Relaxed structures: YNi2P2

In YNi2P2, every Ni atom was replaced by Ru, Ag or Au. Each began in the structure of YNi2P2, and the atoms and the lattice relaxed within its symmetry.

YNi2P2 (I4/mmm), relaxed in PBE (VASP):
{"group": "I4/mmm", "cell": {"a": 3.879, "c": 9.403}, "sites": [["Ni", "4d", 0, 0.5, 0.25], ["P", "4e", 0, 0, 0.3766], ["Y", "2a", 0, 0, 0]]}

YRu2P2 (I4/mmm), relaxed in PBE (VASP):
{"group": "I4/mmm", "cell": {"a": 4.049, "c": 9.593}, "sites": [["P", "4e", 0, 0, 0.3748], ["Ru", "4d", 0, 0.5, 0.25], ["Y", "2a", 0, 0, 0]]}

YRu2P2 (I4/mmm), relaxed in PBEsol (SIESTA):
{"group": "I4/mmm", "cell": {"a": 4.021, "c": 9.512}, "sites": [["P", "4e", 0, 0, 0.3763], ["Ru", "4d", 0, 0.5, 0.25], ["Y", "2a", 0, 0, 0]]}

YAg2P2 (I4/mmm), unstable to distortion according to a learned potential, relaxed in PBEsol (SIESTA):
{"group": "I4/mmm", "cell": {"a": 3.903, "c": 11.847}, "sites": [["Ag", "4d", 0, 0.5, 0.25], ["P", "4e", 0, 0, 0.4009], ["Y", "2a", 0, 0, 0]]}

YAu2P2 (I4/mmm), unstable to distortion according to a learned potential, relaxed in PBEsol (GPAW):
{"group": "I4/mmm", "cell": {"a": 3.928, "c": 11.818}, "sites": [["Au", "4d", 0, 0.5, 0.25], ["P", "4e", 0, 0, 0.4025], ["Y", "2a", 0, 0, 0]]}

YAu2P2 (I4/mmm), held on the lattice of YNi2P2, relaxed in PBE (VASP):
{"group": "I4/mmm", "cell": {"a": 3.879, "c": 9.403}, "sites": [["Au", "4d", 0, 0.5, 0.25], ["P", "4e", 0, 0, 0.3959], ["Y", "2a", 0, 0, 0]]}

YAu2P2 (I4/mmm), held on the lattice of YNi2P2, relaxed in PBEsol (SIESTA):
{"group": "I4/mmm", "cell": {"a": 3.839, "c": 9.312}, "sites": [["Au", "4d", 0, 0.5, 0.25], ["P", "4e", 0, 0, 0.396], ["Y", "2a", 0, 0, 0]]}
